Relaxed structures: In5Ga3Se5S3

The amount of Hg in In5Ga3Se5S3 was varied, by putting it in place of one Ga atom (site 2 of 3) in cells of 48 and 32 atoms. In each cell the atoms and the lattice relaxed.

In5Ga3Se5S3 (P3m1), relaxed in BEEF-vdW (VASP):
{"group": "P3m1", "cell": {"a": 3.95, "c": 34.889}, "sites": [["Ga", "1a", 0, 0, 0.4121], ["Ga", "1a", 0, 0, 0.9127], ["Ga", "1b", "1/3", "2/3", 0.1665], ["In", "1a", 0, 0, 0.3355], ["In", "1a", 0, 0, 0.8359], ["In", "1b", "1/3", "2/3", 0.0897], ["In", "1b", "1/3", "2/3", 0.5891], ["In", "1b", "1/3", "2/3", 0.6708], ["S", "1a", 0, 0, 0.1939], ["S", "1a", 0, 0, 0.7044], ["S", "1b", "1/3", "2/3", 0.8024], ["Se", "1a", 0, 0, 0.0506], ["Se", "1a", 0, 0, 0.5498], ["Se", "1b", "1/3", "2/3", 0.2964], ["Se", "1b", "1/3", "2/3", 0.4448], ["Se", "1b", "1/3", "2/3", 0.9454]]}

In5Ga3Se5S3 (P3m1), relaxed in HSE06+D3(BJ) (our DFT code):
{"group": "P3m1", "cell": {"a": 3.823, "c": 32.102}, "sites": [["Ga", "1a", 0, 0, 0.4146], ["Ga", "1a", 0, 0, 0.916], ["Ga", "1b", "1/3", "2/3", 0.1688], ["In", "1a", 0, 0, 0.3336], ["In", "1a", 0, 0, 0.8348], ["In", "1b", "1/3", "2/3", 0.0877], ["In", "1b", "1/3", "2/3", 0.5862], ["In", "1b", "1/3", "2/3", 0.6722], ["S", "1a", 0, 0, 0.1982], ["S", "1a", 0, 0, 0.7085], ["S", "1b", "1/3", "2/3", 0.7984], ["Se", "1a", 0, 0, 0.0455], ["Se", "1a", 0, 0, 0.5439], ["Se", "1b", "1/3", "2/3", 0.2915], ["Se", "1b", "1/3", "2/3", 0.4494], ["Se", "1b", "1/3", "2/3", 0.9508]]}

Hg substituting for Ga (site 2 of 3) in In5Ga3Se5S3 (P3m1), 11.1% Hg, spin-polarized, relaxed in r2SCAN+D3(BJ) (our DFT code):
{"group": "P31m", "cell": {"a": 6.728, "c": 32.522}, "sites": [["Ga", "1a", 0, 0, 0.0848], ["Ga", "2b", "1/3", "2/3", 0.0847], ["Ga", "2b", "1/3", "2/3", 0.5829], ["Ga", "3c", 0, 0.3332, 0.8304], ["Hg", "1a", 0, 0, 0.5897], ["In", "1a", 0, 0, 0.1653], ["In", "1a", 0, 0, 0.6719], ["In", "2b", "1/3", "2/3", 0.1653], ["In", "2b", "1/3", "2/3", 0.6634], ["In", "3c", 0, 0.3326, 0.4149], ["In", "3c", 0, 0.3332, 0.3293], ["In", "3c", 0, 0.3332, 0.9109], ["S", "1a", 0, 0, 0.2936], ["S", "1a", 0, 0, 0.8019], ["S", "2b", "1/3", "2/3", 0.2937], ["S", "2b", "1/3", "2/3", 0.8021], ["S", "3c", 0, 0.3334, 0.2007], ["Se", "1a", 0, 0, 0.4562], ["Se", "1a", 0, 0, 0.9521], ["Se", "2b", "1/3", "2/3", 0.4558], ["Se", "2b", "1/3", "2/3", 0.952], ["Se", "3c", 0, 0.3333, 0.0508], ["Se", "3c", 0, 0.3452, 0.7073], ["Se", "3c", 0, 0.3541, 0.5505]]}

Hg substituting for Ga (site 2 of 3) in In5Ga3Se5S3 (P3m1), 11.1% Hg, spin-polarized, relaxed in rVV10 (our DFT code):
{"group": "P31m", "cell": {"a": 6.874, "c": 32.512}, "sites": [["Ga", "1a", 0, 0, 0.0841], ["Ga", "2b", "1/3", "2/3", 0.0841], ["Ga", "2b", "1/3", "2/3", 0.5825], ["Ga", "3c", 0, 0.3334, 0.8301], ["Hg", "1a", 0, 0, 0.5886], ["In", "1a", 0, 0, 0.1662], ["In", "1a", 0, 0, 0.6726], ["In", "2b", "1/3", "2/3", 0.1662], ["In", "2b", "1/3", "2/3", 0.6647], ["In", "3c", 0, 0.3323, 0.4149], ["In", "3c", 0, 0.333, 0.3277], ["In", "3c", 0, 0.3334, 0.9122], ["S", "1a", 0, 0, 0.2916], ["S", "1a", 0, 0, 0.8013], ["S", "2b", "1/3", "2/3", 0.2918], ["S", "2b", "1/3", "2/3", 0.8013], ["S", "3c", 0, 0.3334, 0.2019], ["Se", "1a", 0, 0, 0.4571], ["Se", "1a", 0, 0, 0.954], ["Se", "2b", "1/3", "2/3", 0.4565], ["Se", "2b", "1/3", "2/3", 0.954], ["Se", "3c", 0, 0.3333, 0.0493], ["Se", "3c", 0, 0.3443, 0.7092], ["Se", "3c", 0, 0.3556, 0.549]]}

Hg substituting for Ga (site 2 of 3) in In5Ga3Se5S3 (P3m1), 11.1% Hg, spin-polarized, relaxed in BEEF-vdW (VASP):
{"group": "P31m", "cell": {"a": 6.895, "c": 34.4}, "sites": [["Ga", "1a", 0, 0, 0.0862], ["Ga", "2b", "1/3", "2/3", 0.0862], ["Ga", "2b", "1/3", "2/3", 0.5845], ["Ga", "3c", 0, 0.3333, 0.832], ["Hg", "1a", 0, 0, 0.5897], ["In", "1a", 0, 0, 0.1642], ["In", "1a", 0, 0, 0.6701], ["In", "2b", "1/3", "2/3", 0.1642], ["In", "2b", "1/3", "2/3", 0.6626], ["In", "3c", 0, 0.3329, 0.4136], ["In", "3c", 0, 0.3332, 0.3307], ["In", "3c", 0, 0.3333, 0.91], ["S", "1a", 0, 0, 0.2969], ["S", "1a", 0, 0, 0.8048], ["S", "2b", "1/3", "2/3", 0.297], ["S", "2b", "1/3", "2/3", 0.8049], ["S", "3c", 0, 0.3334, 0.1976], ["Se", "1a", 0, 0, 0.4529], ["Se", "1a", 0, 0, 0.9492], ["Se", "2b", "1/3", "2/3", 0.4527], ["Se", "2b", "1/3", "2/3", 0.9492], ["Se", "3c", 0, 0.3333, 0.0535], ["Se", "3c", 0, 0.3436, 0.7042], ["Se", "3c", 0, 0.3581, 0.5531]]}

Hg substituting for Ga (site 2 of 3) in In5Ga3Se5S3 (P3m1), 11.1% Hg, spin-polarized, relaxed in r2SCAN+D3(BJ)-ATM (our DFT code):
{"group": "P31m", "cell": {"a": 6.735, "c": 32.661}, "sites": [["Ga", "1a", 0, 0, 0.0849], ["Ga", "2b", "1/3", "2/3", 0.0849], ["Ga", "2b", "1/3", "2/3", 0.5832], ["Ga", "3c", 0, 0.3333, 0.8304], ["Hg", "1a", 0, 0, 0.5895], ["In", "1a", 0, 0, 0.1652], ["In", "1a", 0, 0, 0.6714], ["In", "2b", "1/3", "2/3", 0.1652], ["In", "2b", "1/3", "2/3", 0.6635], ["In", "3c", 0, 0.3327, 0.4148], ["In", "3c", 0, 0.3332, 0.3295], ["In", "3c", 0, 0.3333, 0.9107], ["S", "1a", 0, 0, 0.294], ["S", "1a", 0, 0, 0.8022], ["S", "2b", "1/3", "2/3", 0.2941], ["S", "2b", "1/3", "2/3", 0.8023], ["S", "3c", 0, 0.3333, 0.2003], ["Se", "1a", 0, 0, 0.4559], ["Se", "1a", 0, 0, 0.9516], ["Se", "2b", "1/3", "2/3", 0.4556], ["Se", "2b", "1/3", "2/3", 0.9516], ["Se", "3c", 0, 0.3333, 0.0512], ["Se", "3c", 0, 0.3444, 0.707], ["Se", "3c", 0, 0.3546, 0.551]]}

Hg substituting for Ga (site 2 of 3) in In5Ga3Se5S3 (P3m1), 16.7% Hg, spin-polarized, relaxed in r2SCAN+D3(BJ) (our DFT code):
32
Lattice="1.937 3.3549 0 -3.8739 0 0 0 0 65.5454" pbc="T T T"
Se 0 0 1.544
In -1.937 1.118 2.888
Ga -1.937 1.118 5.505
S 0 0 6.435
Se -1.937 1.118 9.558
In 0 0 10.904
Hg 0 0 13.579
Se -1.937 1.118 14.981
Se 0 0 17.856
In -1.937 1.118 19.204
In -1.937 1.118 21.991
S 0 0 23.153
S -1.937 1.118 26.207
In 0 0 27.367
Ga 0 0 29.986
Se -1.937 1.118 31.093
Se 0 0 34.33
In -1.937 1.118 35.673
Ga -1.937 1.118 38.289
S 0 0 39.224
Se -1.937 1.118 42.377
In 0 0 43.719
Ga 0 0 46.33
Se -1.937 1.118 47.436
Se 0 0 50.652
In -1.937 1.118 51.999
In -1.937 1.118 54.783
S 0 0 55.942
S -1.937 1.118 58.975
In 0 0 60.136
Ga 0 0 62.753
Se -1.937 1.118 63.859

Hg substituting for Ga (site 2 of 3) in In5Ga3Se5S3 (P3m1), 16.7% Hg, spin-polarized, relaxed in rVV10 (our DFT code):
32
Lattice="1.9791 3.4278 0 -3.9581 0 0 0 0 65.4347" pbc="T T T"
Se 0 0 1.448
In -1.979 1.143 2.818
Ga -1.979 1.143 5.487
S 0 0 6.432
Se -1.979 1.143 9.437
In 0 0 10.81
Hg 0 0 13.546
Se -1.979 1.143 15.02
Se 0 0 17.825
In -1.979 1.143 19.203
In -1.979 1.143 22.039
S 0 0 23.216
S -1.979 1.143 26.145
In 0 0 27.312
Ga 0 0 29.981
Se -1.979 1.143 31.12
Se 0 0 34.225
In -1.979 1.143 35.592
Ga -1.979 1.143 38.258
S 0 0 39.211
Se -1.979 1.143 42.254
In 0 0 43.617
Ga 0 0 46.279
Se -1.979 1.143 47.417
Se 0 0 50.518
In -1.979 1.143 51.889
In -1.979 1.143 54.721
S 0 0 55.892
S -1.979 1.143 58.815
In 0 0 59.986
Ga 0 0 62.653
Se -1.979 1.143 63.789

Hg substituting for Ga (site 2 of 3) in In5Ga3Se5S3 (P3m1), 16.7% Hg, spin-polarized, relaxed in BEEF-vdW (VASP):
32
Lattice="1.9865 3.4408 0 -3.9731 0 0 0 0 69.1815" pbc="T T T"
Se 0 0 1.793
In -1.987 1.147 3.145
Ga -1.987 1.147 5.826
S 0 0 6.766
Se -1.987 1.147 10.257
In 0 0 11.615
Hg 0 0 14.381
Se -1.987 1.147 15.812
Se 0 0 18.872
In -1.987 1.147 20.228
In -1.987 1.147 23.082
S 0 0 24.244
S -1.987 1.147 27.651
In 0 0 28.804
Ga 0 0 31.487
Se -1.987 1.147 32.617
Se 0 0 36.274
In -1.987 1.147 37.627
Ga -1.987 1.147 40.31
S 0 0 41.254
Se -1.987 1.147 44.828
In 0 0 46.179
Ga 0 0 48.858
Se -1.987 1.147 49.987
Se 0 0 53.618
In -1.987 1.147 54.975
In -1.987 1.147 57.827
S 0 0 58.986
S -1.987 1.147 62.411
In 0 0 63.565
Ga 0 0 66.249
Se -1.987 1.147 67.376

Hg substituting for Ga (site 2 of 3) in In5Ga3Se5S3 (P3m1), 16.7% Hg, spin-polarized, relaxed in r2SCAN+D3(BJ)-ATM (our DFT code):
32
Lattice="1.9396 3.3595 0 -3.8792 0 0 0 0 65.7954" pbc="T T T"
Se 0 0 1.579
In -1.94 1.12 2.921
Ga -1.94 1.12 5.541
S 0 0 6.47
Se -1.94 1.12 9.613
In 0 0 10.958
Hg 0 0 13.636
Se -1.94 1.12 15.03
Se 0 0 17.927
In -1.94 1.12 19.274
In -1.94 1.12 22.062
S 0 0 23.223
S -1.94 1.12 26.299
In 0 0 27.456
Ga 0 0 30.077
Se -1.94 1.12 31.184
Se 0 0 34.455
In -1.94 1.12 35.797
Ga -1.94 1.12 38.416
S 0 0 39.349
Se -1.94 1.12 42.542
In 0 0 43.883
Ga 0 0 46.497
Se -1.94 1.12 47.603
Se 0 0 50.862
In -1.94 1.12 52.208
In -1.94 1.12 54.994
S 0 0 56.152
S -1.94 1.12 59.224
In 0 0 60.383
Ga 0 0 63.003
Se -1.94 1.12 64.108

Hg substituting for Ga (site 2 of 3) in In5Ga3Se5S3 (P3m1), 16.7% Hg, spin-polarized, relaxed in HSE06+D3(BJ) (our DFT code):
32
Lattice="1.9171 3.3205 0 -3.8342 0 0 0 0 64.1138" pbc="T T T"
Se 0 0 1.418
In -1.917 1.107 2.767
Ga -1.917 1.107 5.374
S 0 0 6.304
Se -1.917 1.107 9.257
In 0 0 10.609
Hg 0 0 13.275
Se -1.917 1.107 14.713
Se 0 0 17.444
In -1.917 1.107 18.798
In -1.917 1.107 21.564
S 0 0 22.724
S -1.917 1.107 25.621
In 0 0 26.783
Ga 0 0 29.39
Se -1.917 1.107 30.504
Se 0 0 33.546
In -1.917 1.107 34.893
Ga -1.917 1.107 37.498
S 0 0 38.435
Se -1.917 1.107 41.414
In 0 0 42.759
Ga 0 0 45.356
Se -1.917 1.107 46.467
Se 0 0 49.476
In -1.917 1.107 50.826
In -1.917 1.107 53.587
S 0 0 54.744
S -1.917 1.107 57.617
In 0 0 58.778
Ga 0 0 61.384
Se -1.917 1.107 62.495
